Relaxed structures from a DFT study of Mo on As's site in As2Se3 (C2/m)

They can include metastable forms and reference structures, such as a clean host or a free molecule. Learned potentials proposed many of the starting structures, and made any amorphous part.

A periodic cell (As19MoSe30, charge +3), relaxed in r2SCAN+rVV10:
50
Lattice="-0.8078 0 9.4708 6.8407 -9.333 0.0162 6.8407 9.333 0.0162" pbc="T T T"
Se 4.908 -1.833 0.232
Se 4.909 1.843 0.23
Se 5.053 -5.564 0.305
Se 11.899 0.002 0.285
Se 5.057 5.572 0.302
As 2.601 -1.935 1.228
As 2.601 1.939 1.226
As 9.5 0.005 1.311
As 9.535 -3.669 1.396
As 9.531 3.675 1.394
Se 7.13 0.002 2.635
Se 7.161 -3.736 2.78
Se 7.151 3.744 2.775
Se 7.228 -7.612 3.104
Se 3.528 -3.739 3.127
Se 3.465 0.003 3.109
Se 3.537 3.745 3.132
Se 7.225 7.617 3.103
Se 10.313 -1.854 3.206
Se 10.305 1.866 3.204
As 8.069 -1.817 4.081
As 8.061 1.824 4.077
As 8.242 -5.507 4.214
As 8.23 5.515 4.208
Mo 1.578 0.004 4.369
As 4.802 -5.635 5.337
As 4.798 5.642 5.33
As 4.805 -1.838 5.362
As 11.598 0.005 5.43
As 4.804 1.842 5.359
Se 2.424 -1.782 6.1
Se 2.425 1.786 6.098
Se 9.397 -3.686 6.245
Se 9.398 3.692 6.252
Se 9.387 0.005 6.383
Se 5.744 -3.681 6.69
Se 5.741 3.685 6.687
Se 5.762 -7.45 6.756
Se 5.723 0 6.761
Se 5.762 7.46 6.751
As 3.334 -3.86 8.195
As 10.18 -1.815 8.199
As 3.224 0 8.16
As 10.177 1.823 8.197
As 3.34 3.861 8.196
Se 0.93 0.005 9.137
Se 7.831 -5.568 9.229
Se 7.845 -1.856 9.207
Se 7.843 1.859 9.203
Se 7.829 5.574 9.223

A periodic cell (As19MoSe30, charge +1), relaxed in r2SCAN+rVV10:
50
Lattice="-0.8078 0 9.4708 6.8407 -9.333 0.0162 6.8407 9.333 0.0162" pbc="T T T"
Se 5.091 -5.547 0.333
Se 4.932 -1.828 0.265
Se 11.921 0.015 0.33
Se 4.938 1.858 0.266
Se 5.094 5.578 0.334
As 2.634 -1.886 1.252
As 9.575 0.014 1.304
As 2.642 1.924 1.254
As 9.555 -3.689 1.389
As 9.551 3.72 1.392
Se 7.111 -3.696 2.63
Se 7.112 3.726 2.633
Se 7.112 0.014 2.662
Se 7.196 -7.634 3.039
Se 7.192 7.665 3.043
Se 3.465 0.015 3.119
Se 3.423 -3.738 3.193
Se 10.285 -1.859 3.246
Se 10.284 1.884 3.248
Se 3.423 3.764 3.188
As 8.025 -1.833 4.043
As 8.024 1.859 4.045
As 8.018 -5.495 4.068
As 8.02 5.526 4.073
Mo 1.553 0.014 4.37
As 4.856 -5.579 5.404
As 4.784 -1.838 5.413
As 11.628 0.016 5.418
As 4.786 1.864 5.416
As 4.865 5.61 5.41
Se 2.439 -1.786 6.151
Se 2.441 1.815 6.152
Se 9.478 -3.699 6.319
Se 9.471 3.726 6.317
Se 9.425 0.015 6.388
Se 5.815 -7.468 6.736
Se 5.818 7.499 6.739
Se 5.764 -3.63 6.763
Se 5.74 0.012 6.762
Se 5.768 3.655 6.767
As 3.249 0.015 8.12
As 3.373 -3.836 8.225
As 10.23 -1.828 8.189
As 10.227 1.859 8.189
As 3.377 3.865 8.223
Se 0.963 0.012 9.127
Se 7.859 -5.553 9.236
Se 7.897 -1.844 9.187
Se 7.896 1.87 9.188
Se 7.857 5.581 9.239

A periodic cell (As19MoSe30, charge +1, atomic moments summing to 1.7 μB), relaxed in r2SCAN+rVV10:
50
Lattice="-0.8078 0 9.4708 6.8407 -9.333 0.0162 6.8407 9.333 0.0162" pbc="T T T"
Se 5.079 -5.545 0.307
Se 4.958 -1.83 0.28
Se 11.908 0.004 0.326
Se 4.959 1.837 0.28
Se 5.083 5.553 0.307
As 2.638 -1.872 1.312
As 9.564 0.005 1.307
As 2.641 1.88 1.31
As 9.542 -3.715 1.368
As 9.538 3.725 1.367
Se 7.131 -3.715 2.668
Se 7.123 0.002 2.651
Se 7.126 3.723 2.667
Se 7.171 -7.558 2.979
Se 7.164 7.562 2.978
Se 3.45 -3.741 3.193
Se 10.293 -1.857 3.228
Se 3.429 0.004 3.157
Se 10.288 1.863 3.226
Se 3.453 3.748 3.192
As 8.064 -5.551 4.119
As 8.043 -1.845 4.055
As 8.039 1.852 4.054
As 8.058 5.559 4.118
Mo 1.454 0.004 4.434
As 4.781 -1.851 5.336
As 4.785 1.857 5.331
As 4.82 -5.605 5.373
As 11.606 0.004 5.407
As 4.817 5.611 5.372
Se 2.45 -1.791 6.128
Se 2.456 1.799 6.126
Se 9.444 -3.697 6.31
Se 9.445 3.702 6.307
Se 9.403 0.003 6.385
Se 5.819 -7.484 6.725
Se 5.748 -3.668 6.699
Se 5.741 0.001 6.692
Se 5.745 3.674 6.701
Se 5.818 7.493 6.724
As 3.339 -3.811 8.224
As 10.216 -1.837 8.19
As 3.295 0.001 8.178
As 10.214 1.843 8.189
As 3.346 3.816 8.224
Se 7.846 -5.557 9.231
Se 7.888 -1.86 9.185
Se 0.974 0.004 9.194
Se 7.888 1.864 9.185
Se 7.842 5.556 9.223

A periodic cell (As19MoSe30, charge -1, atomic moments summing to 1.7 μB), relaxed in r2SCAN+rVV10:
50
Lattice="-0.8078 0 9.4708 6.8407 -9.333 0.0162 6.8407 9.333 0.0162" pbc="T T T"
Se 5.091 -5.411 0.348
Se 5.022 -1.749 0.263
Se 11.841 -0.091 0.304
Se 4.978 1.842 0.344
Se 4.995 5.473 0.414
As 9.487 -3.707 1.326
As 9.557 -0.076 1.314
As 9.644 3.663 1.309
As 2.566 -1.709 1.49
As 2.533 1.887 1.504
Se 7.007 -3.649 2.713
Se 7.079 0.038 2.711
Se 7.099 -7.451 2.844
Se 7.178 3.706 2.824
Se 7.263 7.505 2.961
Se 10.24 -1.855 3.112
Se 3.345 0.049 3.243
Se 10.386 1.793 3.175
Se 3.341 3.792 3.233
Se 3.547 -3.74 3.369
As 7.996 -1.822 4.049
As 7.935 -5.5 4.123
As 8.174 1.851 4.123
As 8.084 5.534 4.264
Mo 1.205 0.204 4.683
As 4.601 -5.276 5.107
As 12.415 -0.352 5.199
As 4.593 -1.7 5.313
As 4.846 1.87 5.288
As 4.806 5.517 5.448
Se 2.551 1.911 6.1
Se 9.367 -3.695 6.247
Se 2.275 -1.71 6.208
Se 9.375 3.661 6.217
Se 6.348 -7.891 6.407
Se 9.32 -0.045 6.488
Se 5.642 -3.541 6.555
Se 5.755 3.644 6.735
Se 5.63 0.05 6.768
Se 5.836 7.209 6.893
As 10.058 -1.835 8.02
As 10.205 1.625 8.015
As 3.278 0.053 8.28
As 3.295 -3.671 8.367
As 3.304 3.725 8.377
Se 8.021 1.945 9.09
Se 7.789 -5.631 9.223
Se 7.791 -1.908 9.165
Se 7.839 5.578 9.326
Se 0.873 -0.031 9.375

A periodic cell (As19MoSe30, charge -3), relaxed in r2SCAN+rVV10:
50
Lattice="-0.8078 0 9.4708 6.8407 -9.333 0.0162 6.8407 9.333 0.0162" pbc="T T T"
Se 5.235 -5.483 0.112
Se 5.041 1.845 0.166
Se 4.991 5.563 0.245
Se 11.911 -0.071 0.277
Se 5.062 -1.94 0.443
As 2.6 1.855 1.122
As 2.731 -1.891 1.285
As 9.658 -0.233 1.465
As 9.465 3.769 1.496
As 9.276 -3.719 1.735
Se 7.153 -7.736 2.495
Se 7.212 3.618 2.625
Se 6.988 -3.591 2.811
Se 7.073 0.069 2.853
Se 10.406 -1.982 3.08
Se 3.365 3.694 3.142
Se 3.538 0.177 3.222
Se 10.622 1.882 3.231
Se 7.243 7.766 3.177
Se 3.514 -3.607 3.364
As 8.103 -6.407 4.211
As 7.548 -1.851 4.313
As 7.796 1.951 4.256
Mo 1.567 0.334 4.413
As 8.259 6.011 4.533
As 4.607 -5.953 4.881
As 5.37 2.007 5.181
As 5.172 -1.756 5.301
As 11.363 -0.175 5.279
As 4.626 5.57 5.398
Se 2.082 -1.517 6.051
Se 5.873 -7.758 6.257
Se 2.554 1.727 6.346
Se 9.508 3.716 6.266
Se 9.218 -3.782 6.361
Se 9.249 0.019 6.374
Se 5.934 0.194 6.698
Se 5.823 3.863 6.715
Se 5.592 7.36 6.74
Se 5.808 -3.461 6.841
As 3.417 0.149 8.082
As 3.664 -3.673 8.175
As 10.087 -1.9 8.213
As 10.225 1.925 8.175
As 3.237 3.89 8.215
Se 7.761 -5.701 9.137
Se 1.054 -0.064 9.088
Se 8.015 2.067 9.2
Se 7.772 -1.704 9.314
Se 7.821 5.653 9.433

A periodic cell (As19MoSe30, charge -2, atomic moments summing to 1.1 μB), relaxed in r2SCAN+rVV10:
50
Lattice="-0.8078 0 9.4708 6.8407 -9.333 0.0162 6.8407 9.333 0.0162" pbc="T T T"
Se 5.079 -5.399 0.329
Se 4.992 -1.751 0.279
Se 11.846 -0.062 0.293
Se 4.934 1.832 0.356
Se 4.981 5.482 0.419
As 9.465 -3.692 1.311
As 9.586 -0.029 1.326
As 9.635 3.724 1.335
As 2.506 1.839 1.492
As 2.547 -1.792 1.57
Se 6.986 -3.612 2.672
Se 7.091 0.058 2.722
Se 7.071 -7.47 2.85
Se 7.184 3.69 2.8
Se 7.224 7.598 2.971
Se 10.247 -1.853 3.112
Se 3.32 0.06 3.22
Se 10.418 1.806 3.173
Se 3.303 3.797 3.215
Se 3.505 -3.721 3.269
As 7.997 -1.811 4.027
As 7.887 -5.472 4.072
As 8.218 1.876 4.12
As 8.144 5.521 4.22
Mo 1.173 0.218 4.67
As 12.427 -0.401 5.211
As 4.608 -1.725 5.334
As 4.837 1.866 5.273
As 4.884 -5.416 5.379
As 4.822 5.485 5.455
Se 2.551 1.918 6.086
Se 9.384 -3.699 6.24
Se 2.273 -1.709 6.181
Se 9.484 3.666 6.173
Se 6.368 -7.959 6.442
Se 9.322 -0.041 6.46
Se 5.661 -3.526 6.672
Se 5.633 0.03 6.715
Se 5.769 3.605 6.727
Se 5.85 7.149 6.906
As 10.055 -1.82 8.024
As 10.138 1.66 7.991
As 3.2 0.038 8.302
As 3.288 -3.654 8.366
As 3.278 3.733 8.377
Se 7.985 1.941 9.1
Se 7.778 -5.582 9.183
Se 7.795 -1.872 9.157
Se 0.861 -0.016 9.344
Se 7.809 5.572 9.333

A periodic cell (As19MoSe30, atomic moments summing to 0.9 μB), relaxed in r2SCAN+rVV10:
50
Lattice="-0.8078 0 9.4708 6.8407 -9.333 0.0162 6.8407 9.333 0.0162" pbc="T T T"
Se 5.03 -1.747 0.276
Se 11.832 -0.104 0.284
Se 5.092 -5.409 0.36
Se 4.953 1.84 0.369
Se 4.982 5.478 0.415
As 9.48 -3.696 1.334
As 9.542 -0.09 1.297
As 9.654 3.64 1.32
As 2.532 -1.734 1.46
As 2.511 1.909 1.488
Se 7.002 -3.654 2.733
Se 7.079 0.036 2.713
Se 7.161 3.697 2.813
Se 7.113 -7.488 2.876
Se 7.259 7.494 2.96
Se 10.237 -1.865 3.104
Se 3.308 0.094 3.248
Se 10.383 1.799 3.162
Se 3.325 3.784 3.208
Se 3.534 -3.731 3.382
As 7.941 -5.5 4.133
As 7.998 -1.824 4.057
As 8.167 1.846 4.116
As 8.054 5.501 4.257
Mo 1.253 0.176 4.702
As 4.568 -5.231 5.086
As 12.412 -0.344 5.155
As 4.892 1.865 5.307
As 4.605 -1.65 5.36
As 4.789 5.5 5.431
Se 2.592 1.897 6.096
Se 9.352 -3.716 6.242
Se 2.272 -1.683 6.211
Se 9.371 3.686 6.227
Se 6.465 -7.966 6.396
Se 5.644 -3.479 6.544
Se 9.347 -0.044 6.468
Se 5.663 0.047 6.809
Se 5.748 3.655 6.758
Se 5.804 7.218 6.847
As 10.056 -1.839 8.011
As 10.208 1.623 8.013
As 3.296 0.05 8.305
As 3.3 -3.666 8.386
As 3.301 3.734 8.37
Se 8.03 1.953 9.08
Se 7.775 -5.644 9.228
Se 7.784 -1.902 9.16
Se 7.833 5.608 9.331
Se 0.873 -0.046 9.368

A periodic cell (As19MoSe30, atomic moments summing to 2.5 μB), relaxed in r2SCAN+rVV10:
50
Lattice="-0.8078 0 9.4708 6.8407 -9.333 0.0162 6.8407 9.333 0.0162" pbc="T T T"
Se 5.074 -5.518 0.307
Se 4.969 -1.814 0.312
Se 11.925 0.014 0.315
Se 4.97 1.845 0.312
Se 5.075 5.55 0.307
As 9.518 -3.74 1.326
As 9.597 0.014 1.321
As 9.517 3.771 1.327
As 2.628 -1.812 1.43
As 2.629 1.843 1.429
Se 7.128 -3.691 2.673
Se 7.152 0.015 2.665
Se 7.127 3.721 2.675
Se 7.139 -7.525 2.956
Se 7.139 7.557 2.959
Se 3.44 0.015 3.129
Se 3.442 -3.721 3.19
Se 10.327 -1.851 3.227
Se 10.326 1.878 3.228
Se 3.443 3.749 3.188
As 8.04 -5.549 4.109
As 8.084 -1.837 4.063
As 8.084 1.866 4.063
As 8.039 5.579 4.112
Mo 1.409 0.017 4.521
As 4.824 -5.583 5.371
As 4.827 -1.833 5.354
As 11.591 0.014 5.354
As 4.825 1.861 5.354
As 4.824 5.61 5.371
Se 2.488 -1.796 6.127
Se 2.488 1.828 6.129
Se 9.454 -3.686 6.293
Se 9.453 3.715 6.293
Se 9.411 0.015 6.373
Se 5.838 -7.481 6.682
Se 5.756 -3.649 6.713
Se 5.768 0.014 6.721
Se 5.756 3.676 6.713
Se 5.837 7.51 6.682
As 10.222 -1.837 8.176
As 3.274 0.013 8.248
As 10.222 1.864 8.176
As 3.323 -3.756 8.262
As 3.325 3.783 8.263
Se 7.836 -5.523 9.216
Se 7.909 -1.833 9.171
Se 0.964 0.013 9.224
Se 7.91 1.86 9.171
Se 7.835 5.549 9.216

A periodic cell (As19MoSe30, charge +2, atomic moments summing to 0.9 μB), relaxed in r2SCAN+rVV10:
50
Lattice="-0.8078 0 9.4708 6.8407 -9.333 0.0162 6.8407 9.333 0.0162" pbc="T T T"
Se 5.074 -5.55 0.314
Se 4.924 -1.831 0.256
Se 11.908 0.003 0.303
Se 4.928 1.84 0.252
Se 5.078 5.559 0.31
As 2.615 -1.914 1.246
As 2.619 1.922 1.247
As 9.537 0.003 1.308
As 9.538 -3.691 1.391
As 9.535 3.697 1.392
Se 7.137 -3.719 2.681
Se 7.122 0.001 2.651
Se 7.13 3.726 2.681
Se 7.199 -7.602 3.019
Se 7.194 7.609 3.024
Se 3.451 0.003 3.111
Se 3.46 -3.731 3.152
Se 10.3 -1.867 3.236
Se 10.294 1.875 3.235
Se 3.465 3.736 3.153
As 8.103 -5.551 4.125
As 8.047 -1.844 4.062
As 8.041 1.849 4.06
As 8.098 5.556 4.126
Mo 1.557 0.003 4.39
As 4.822 -5.612 5.371
As 4.797 -1.838 5.38
As 11.616 0.005 5.417
As 4.796 1.842 5.379
As 4.82 5.621 5.369
Se 2.431 -1.793 6.115
Se 2.432 1.798 6.116
Se 9.44 -3.705 6.295
Se 9.44 3.712 6.295
Se 9.412 0.005 6.383
Se 5.797 -7.462 6.743
Se 5.751 -3.653 6.728
Se 5.749 3.657 6.727
Se 5.796 7.473 6.741
Se 5.733 0.001 6.765
As 3.35 -3.856 8.208
As 10.207 -1.826 8.193
As 3.25 0.001 8.166
As 10.206 1.832 8.194
As 3.356 3.86 8.207
Se 0.946 0.005 9.139
Se 7.841 -5.56 9.238
Se 7.871 -1.852 9.198
Se 7.87 1.855 9.197
Se 7.839 5.564 9.233

A periodic cell (As19MoSe30, charge -4, atomic moments summing to 0.9 μB), relaxed in r2SCAN+rVV10:
50
Lattice="-0.8078 0 9.4708 6.8407 -9.333 0.0162 6.8407 9.333 0.0162" pbc="T T T"
Se 5.256 -5.474 0.098
Se 5.062 1.855 0.168
Se 11.943 -0.08 0.27
Se 5.01 5.579 0.257
Se 5.081 -1.925 0.465
As 2.614 1.822 1.193
As 2.771 -1.863 1.387
As 9.454 3.798 1.44
As 9.656 -0.251 1.457
As 9.269 -3.74 1.726
Se 7.154 -7.695 2.489
Se 7.213 3.631 2.614
Se 6.984 -3.596 2.797
Se 7.084 0.076 2.815
Se 10.373 -1.983 3.089
Se 3.514 0.185 3.205
Se 10.67 1.85 3.238
Se 3.355 3.713 3.178
Se 7.209 7.742 3.172
Se 3.529 -3.615 3.377
As 8.083 -6.377 4.236
As 7.797 1.957 4.231
As 7.522 -1.844 4.286
Mo 1.479 0.382 4.464
As 8.256 6.049 4.544
As 4.638 -5.973 4.883
As 5.369 2.029 5.15
As 5.136 -1.735 5.261
As 11.365 -0.182 5.251
As 4.633 5.565 5.409
Se 2.048 -1.506 6.079
Se 5.945 -7.817 6.24
Se 9.54 3.701 6.266
Se 9.226 -3.776 6.364
Se 9.265 0.018 6.363
Se 2.569 1.771 6.4
Se 5.929 0.211 6.656
Se 5.824 3.865 6.718
Se 5.799 -3.404 6.83
Se 5.589 7.355 6.758
As 3.416 0.179 8.09
As 3.647 -3.642 8.202
As 10.114 -1.905 8.215
As 10.258 1.922 8.17
As 3.235 3.883 8.247
Se 7.768 -5.69 9.165
Se 1.064 -0.068 9.159
Se 8.035 2.055 9.171
Se 7.772 -1.712 9.314
Se 7.856 5.634 9.436

A periodic cell (As19MoSe30, charge +3), relaxed in r2SCAN+rVV10:
50
Lattice="-0.8078 0 9.4708 6.8407 -9.333 0.0162 6.8407 9.333 0.0162" pbc="T T T"
Se 5.087 -1.783 0.192
Se 5.083 1.785 0.183
Se 4.994 -5.634 0.319
Se 5.001 5.634 0.311
Se 11.822 -0.002 0.364
As 9.498 -3.644 1.274
As 9.499 0 1.338
As 9.495 3.641 1.275
As 2.796 -2.028 1.393
As 2.796 2.029 1.393
Se 6.937 -0.001 2.632
Se 7.216 -7.481 2.717
Se 6.983 -3.775 2.655
Se 6.974 3.773 2.651
Se 7.215 7.478 2.712
Se 3.405 -3.724 3.194
Se 10.155 -1.873 3.221
Se 10.149 1.874 3.215
Se 3.411 3.72 3.196
Se 3.541 -0.006 3.33
As 7.877 -1.88 4.003
As 7.868 1.879 4
As 7.985 -5.579 4.115
As 7.975 5.575 4.11
As 1.316 -0.001 4.161
As 4.893 -5.618 5.445
As 4.818 -1.884 5.37
As 11.699 0.003 5.417
As 4.818 1.877 5.369
As 4.891 5.621 5.439
Se 9.451 -3.758 6.326
Se 9.453 0.004 6.294
Se 9.452 3.763 6.335
Se 2.624 -1.815 6.416
Se 2.627 1.808 6.414
Se 5.833 -7.493 6.794
Se 5.815 -3.763 6.786
Se 5.688 -0.003 6.788
Se 5.81 3.763 6.784
Se 5.832 7.494 6.788
As 3.353 -3.848 8.142
As 3.361 3.852 8.136
As 10.187 -1.8 8.173
Mo 3.383 -0.005 8.197
As 10.188 1.798 8.175
Se 7.848 -1.87 9.139
Se 7.847 1.86 9.14
Se 7.876 -5.637 9.232
Se 1.262 -0.001 9.198
Se 7.874 5.639 9.226

A periodic cell (As19MoSe30, charge +1, atomic moments summing to 1.8 μB), relaxed in r2SCAN+rVV10:
50
Lattice="-0.8078 0 9.4708 6.8407 -9.333 0.0162 6.8407 9.333 0.0162" pbc="T T T"
Se 5.053 -1.807 0.218
Se 5.057 1.807 0.211
Se 5.018 -5.611 0.335
Se 5.024 5.612 0.329
Se 11.824 -0.002 0.365
As 9.531 -3.707 1.327
As 2.761 -1.865 1.336
As 9.521 0.002 1.326
As 2.765 1.871 1.331
As 9.525 3.709 1.327
Se 7.117 -7.482 2.744
Se 7.015 -3.773 2.676
Se 6.968 -0.002 2.671
Se 7.012 3.771 2.675
Se 7.112 7.484 2.748
Se 10.187 -1.855 3.224
Se 10.184 1.853 3.217
Se 3.457 -3.766 3.27
Se 3.506 -0.003 3.283
Se 3.461 3.759 3.265
As 7.922 -1.883 4.023
As 7.919 1.879 4.021
As 8.045 -5.607 4.1
As 1.257 0 4.097
As 8.041 5.606 4.102
As 4.827 -1.938 5.32
As 4.834 1.932 5.322
As 4.821 -5.617 5.404
As 11.675 0 5.436
As 4.824 5.616 5.4
Se 9.439 -3.729 6.339
Se 9.434 0.001 6.337
Se 9.435 3.727 6.344
Se 2.642 -1.813 6.388
Se 2.648 1.813 6.386
Se 5.815 -3.755 6.729
Se 5.675 -0.004 6.738
Se 5.819 3.753 6.729
Se 5.796 -7.483 6.782
Se 5.798 7.485 6.777
Mo 3.423 -0.001 8.061
As 3.376 -3.808 8.207
As 10.172 -1.835 8.175
As 10.17 1.834 8.174
As 3.381 3.808 8.199
Se 7.906 -5.653 9.215
Se 7.854 -1.899 9.171
Se 1.164 -0.003 9.239
Se 7.852 1.89 9.171
Se 7.901 5.652 9.213

A periodic cell (As19MoSe30, charge -1, atomic moments summing to 1.7 μB), relaxed in r2SCAN+rVV10:
50
Lattice="-0.8078 0 9.4708 6.8407 -9.333 0.0162 6.8407 9.333 0.0162" pbc="T T T"
Se 5.095 1.713 0.111
Se 5.062 -1.916 0.196
Se 11.791 -0.029 0.327
Se 4.999 5.623 0.308
Se 4.983 -5.63 0.353
As 2.861 1.732 1.221
As 9.522 -3.791 1.269
As 2.776 -1.856 1.271
As 9.456 -0.015 1.302
As 9.494 3.753 1.407
Se 7.143 -7.496 2.671
Se 7.025 -3.809 2.704
Se 6.999 -0.03 2.683
Se 7.018 3.772 2.66
Se 7.084 7.505 2.735
Se 3.451 -3.75 3.194
Se 10.179 -1.884 3.186
Se 3.529 -0.034 3.188
Se 10.199 1.85 3.233
Se 3.491 3.759 3.156
As 8.096 -5.66 4.037
As 1.281 0.005 4.032
As 7.934 1.858 4.012
As 7.947 -1.914 4.056
As 8.054 5.635 4.059
As 4.743 5.731 5.319
As 11.625 0.059 5.401
As 5.099 2.078 5.387
As 4.808 -5.56 5.459
As 4.639 -1.738 5.924
Se 9.374 -3.74 6.299
Se 9.389 0.014 6.286
Se 2.834 1.762 6.261
Se 9.393 3.693 6.301
Se 2.303 -1.962 6.393
Se 5.861 4.007 6.696
Se 5.72 7.538 6.748
Se 5.779 -7.473 6.769
Se 6.05 0.513 6.901
Se 5.711 -3.812 6.953
Mo 3.644 -0.212 7.79
As 10.108 -1.857 8.137
As 3.398 3.738 8.146
As 3.276 -3.878 8.227
As 10.122 1.844 8.228
Se 1.323 -0.043 9.041
Se 7.932 -5.695 9.111
Se 7.796 -1.873 9.153
Se 7.815 1.888 9.214
Se 7.795 5.575 9.262

A periodic cell (As19MoSe30, charge -3), relaxed in r2SCAN+rVV10:
50
Lattice="-0.8078 0 9.4708 6.8407 -9.333 0.0162 6.8407 9.333 0.0162" pbc="T T T"
Se 5.095 -1.88 0.131
Se 5.077 1.683 0.07
Se 5.056 -5.655 0.308
Se 11.791 -0.1 0.333
Se 4.915 5.584 0.26
As 9.448 -3.778 1.206
As 2.833 -1.928 1.195
As 2.884 1.676 1.269
As 9.56 0.152 1.548
As 9.622 3.71 1.46
Se 7.054 3.815 2.634
Se 7.234 -7.57 2.737
Se 7.024 -3.817 2.794
Se 6.982 0.077 2.788
Se 7.169 7.47 2.801
Se 10.375 1.824 3.115
Se 3.552 -3.784 3.241
Se 10.166 -1.898 3.246
Se 3.611 -0.046 3.218
Se 3.559 3.711 3.16
As 8.192 -5.727 4.09
As 7.945 -1.935 4.12
As 1.383 -0.029 4.108
As 8.162 5.651 4.115
As 7.606 1.99 4.16
As 5.265 2.152 5.197
As 4.664 5.718 5.285
As 11.499 -0.005 5.38
As 4.905 -5.633 5.459
As 4.607 -1.349 5.91
Se 9.282 -3.804 6.269
Se 9.265 0.007 6.334
Se 9.434 3.651 6.347
Se 2.663 1.712 6.399
Se 2.214 -1.995 6.475
Se 5.874 4.019 6.626
Se 5.765 -7.629 6.742
Se 5.637 7.498 6.693
Se 5.806 -3.956 6.843
Se 5.978 0.545 6.885
Mo 3.574 -0.153 7.726
As 3.409 -3.88 8.104
As 3.288 3.643 8.076
As 10.003 -1.846 8.19
As 10.137 1.818 8.232
Se 7.893 -5.742 9.146
Se 1.276 -0.101 9.102
Se 7.747 -1.967 9.164
Se 7.901 5.553 9.241
Se 7.858 1.894 9.261

A periodic cell (As19MoSe30, charge -3, atomic moments summing to 1.8 μB), relaxed in r2SCAN+rVV10:
50
Lattice="-0.8078 0 9.4708 6.8407 -9.333 0.0162 6.8407 9.333 0.0162" pbc="T T T"
Se 5.053 -1.808 0.138
Se 5.055 1.813 0.129
Se 5.016 -5.595 0.249
Se 5.012 5.594 0.248
Se 11.885 -0.002 0.268
As 2.771 -1.862 1.33
As 2.773 1.87 1.328
As 9.611 -3.574 1.418
As 9.617 3.567 1.422
As 9.773 -0.001 1.655
Se 7.03 -3.749 2.72
Se 6.983 0.003 2.695
Se 7.035 3.749 2.728
Se 7.326 -7.483 2.869
Se 7.316 7.48 2.869
Se 10.491 -1.853 3.101
Se 10.518 1.849 3.093
Se 3.715 -0.001 3.243
Se 3.625 -3.766 3.281
Se 3.624 3.767 3.274
As 8.23 -5.634 4.191
As 7.436 -1.885 4.215
As 7.447 1.881 4.229
As 8.22 5.633 4.187
As 1.589 0.004 4.323
As 5.031 -1.978 5.142
As 5.046 1.975 5.136
As 4.693 -5.652 5.336
As 4.708 5.649 5.341
As 11.393 -0.001 5.373
Se 9.331 -3.702 6.301
Se 9.324 3.703 6.31
Se 2.423 -1.785 6.401
Se 9.191 -0.001 6.422
Se 2.397 1.79 6.407
Se 5.702 -7.555 6.633
Se 5.831 -3.818 6.618
Se 5.829 3.81 6.628
Se 5.708 7.553 6.64
Se 5.56 0.001 6.683
Mo 3.303 -0.002 7.928
As 3.293 -3.734 8.17
As 10.081 -1.849 8.191
As 10.079 1.837 8.186
As 3.289 3.726 8.154
Se 7.888 -5.686 9.24
Se 7.851 -1.948 9.234
Se 7.852 1.943 9.236
Se 7.893 5.685 9.24
Se 1.119 -0.001 9.325

A periodic cell (As19MoSe30, charge -2, atomic moments summing to 0.8 μB), relaxed in r2SCAN+rVV10:
50
Lattice="-0.8078 0 9.4708 6.8407 -9.333 0.0162 6.8407 9.333 0.0162" pbc="T T T"
Se 5.06 -1.786 0.067
Se 5.057 1.786 0.065
Se 5.022 -5.566 0.279
Se 11.86 0 0.286
Se 5.018 5.571 0.278
As 2.794 -1.796 1.166
As 2.795 1.797 1.164
As 9.509 0.004 1.292
As 9.574 -3.796 1.356
As 9.571 3.79 1.358
Se 7.085 -7.496 2.705
Se 7.05 -3.767 2.7
Se 7.074 -0.001 2.694
Se 7.053 3.767 2.694
Se 7.085 7.498 2.702
Se 3.527 0.001 3.108
Se 3.48 -3.7 3.195
Se 3.482 3.701 3.188
Se 10.272 -1.882 3.258
Se 10.274 1.885 3.256
As 8.087 -5.671 4.046
As 1.308 0 3.997
As 8.084 5.671 4.043
As 8.016 -1.892 4.059
As 8.018 1.891 4.056
As 4.713 -5.495 5.363
As 11.643 0 5.395
As 4.717 5.5 5.36
As 4.769 -1.447 5.838
As 4.804 1.429 5.835
Se 9.335 -3.744 6.315
Se 9.424 0.002 6.277
Se 9.333 3.744 6.319
Se 2.335 -1.875 6.376
Se 2.335 1.873 6.387
Se 5.702 -7.414 6.736
Se 5.706 7.416 6.731
Se 5.688 -3.712 6.809
Se 5.684 3.706 6.802
Se 6.388 0.021 7.21
Mo 3.668 -0.006 7.632
As 3.295 -3.742 8.095
As 3.285 3.729 8.077
As 10.175 -1.877 8.181
As 10.175 1.872 8.172
Se 1.333 -0.003 8.974
Se 7.832 -5.598 9.198
Se 7.838 -1.886 9.235
Se 7.837 1.894 9.242
Se 7.833 5.594 9.202

A periodic cell (As19MoSe30, atomic moments summing to 2.5 μB), relaxed in r2SCAN+rVV10:
50
Lattice="-0.8078 0 9.4708 6.8407 -9.333 0.0162 6.8407 9.333 0.0162" pbc="T T T"
Se 5.02 -5.616 0.34
Se 5.045 -1.818 0.254
Se 5.046 1.817 0.253
Se 5.023 5.616 0.338
Se 11.832 0 0.37
As 9.53 -3.723 1.31
As 2.75 -1.85 1.33
As 9.53 0.002 1.325
As 2.751 1.851 1.329
As 9.527 3.724 1.31
Se 7.02 -3.773 2.689
Se 6.992 -0.001 2.677
Se 7.02 3.772 2.688
Se 7.106 -7.47 2.762
Se 7.104 7.47 2.762
Se 10.2 -1.861 3.227
Se 10.197 1.859 3.226
Se 3.466 -3.771 3.274
Se 3.493 -0.002 3.255
Se 3.468 3.766 3.275
As 7.939 -1.88 4.029
As 7.936 1.878 4.028
As 8.058 -5.608 4.116
As 1.243 -0.001 4.097
As 8.056 5.607 4.115
As 4.81 -1.942 5.3
As 4.812 1.94 5.3
As 4.812 -5.624 5.411
As 11.669 -0.001 5.449
As 4.81 5.624 5.408
Se 9.433 -3.71 6.339
Se 2.627 -1.83 6.345
Se 9.434 0 6.344
Se 2.629 1.829 6.345
Se 9.434 3.708 6.34
Se 5.822 -3.745 6.719
Se 5.658 -0.002 6.716
Se 5.82 3.743 6.718
Se 5.799 -7.486 6.792
Se 5.8 7.485 6.789
Mo 3.419 -0.001 8.042
As 3.403 -3.772 8.21
As 10.179 -1.856 8.176
As 10.178 1.854 8.177
As 3.404 3.77 8.208
Se 7.907 -5.641 9.189
Se 7.857 -1.885 9.176
Se 1.135 -0.002 9.244
Se 7.855 1.88 9.175
Se 7.905 5.638 9.188
